Relaxed structures: CdNi2O4

In CdNi2O4, a fraction x of the Cd atoms was replaced by Zn. Every composition used one cell of 14 atoms with 2 of these sites, and the atoms and the lattice relaxed.

CdNi2O4 (Fd-3m), spin-polarized, unstable to distortion according to a learned potential, relaxed in LDA (VASP):
{"group": "Fd-3m", "origin": 2, "cell": {"a": 8.359}, "sites": [["Cd", "8a", 0.125, 0.125, 0.125], ["Ni", "16d", 0, 0, 0.5], ["O", "32e", 0.0213, 0.0213, 0.7287]]}

ZnCdNi4O8 (F-43m), spin-polarized, unstable to distortion according to a learned potential, relaxed in LDA (VASP):
{"group": "F-43m", "cell": {"a": 8.22}, "sites": [["Cd", "4c", 0.25, 0.25, 0.25], ["Ni", "16e", 0.1258, 0.1258, 0.6258], ["O", "16e", 0.1038, 0.1038, 0.3962], ["O", "16e", 0.1387, 0.1387, 0.8613], ["Zn", "4a", 0, 0, 0]]}

ZnNi2O4 (Fd-3m), spin-polarized, unstable to distortion according to a learned potential, relaxed in LDA (VASP):
{"group": "Fd-3m", "origin": 2, "cell": {"a": 8.069}, "sites": [["Ni", "16d", 0, 0, 0.5], ["O", "32e", 0.0134, 0.0134, 0.7366], ["Zn", "8a", 0.125, 0.125, 0.125]]}
